Computed properties of CdZn3O4 (R3m)

The starting structure is that of ZnO (F-43m), with 1/4 of the Zn replaced by Cd in one ordered arrangement.

PBE: plane-wave DFT (Quantum ESPRESSO), gave the structure
MACE-MPA-0: machine-learned potential, relaxed for itself

Computing times, on virtual CPUs of a shared server
Method | k-points | One run
PBE (Quantum ESPRESSO) | 8×8×8 | 82 s on 8 CPUs
LAK (VASP) | 8×8×8 | not given
MACE-MPA-0 | n/a | under 1 s on 1 CPU
One run is the wall time to compute the 8-atom cell from scratch, at fixed geometry with those k-points, plus any analysis of its bands, orbitals and charges, which differs between methods.

The crystal is trigonal (R3m). Its primitive cell in JSON:
{"lattice_angstrom": [[-1.6671, 2.8876, 0.0], [3.3343, 0.0, 0.0], [0.0, 1.9251, -11.1116]], "species": ["O", "O", "O", "O", "Zn", "Zn", "Zn", "Cd"], "fractional": [[0.6096, 0.3048, 0.0856], [0.1198, 0.5599, 0.3204], [0.6285, 0.8143, 0.5572], [0.1373, 0.0687, 0.794], [0.4916, 0.2458, 0.2626], [0.0005, 0.5002, 0.4993], [0.509, 0.7545, 0.7364], [0.0037, 0.0018, 0.9945]]}

Zn has 4 O at 1.97 to 2.03 Å; Cd has 4 O at 2.18 to 2.23 Å.

At 0 K, MACE-MPA-0 finds no imaginary vibration in a supercell of 32 atoms.

Property | Method and value
Formation energy (eV/atom) | PBE gives −1.270, MACE-MPA-0 gives −1.429
Bulk modulus (GPa) | MACE-MPA-0 gives 113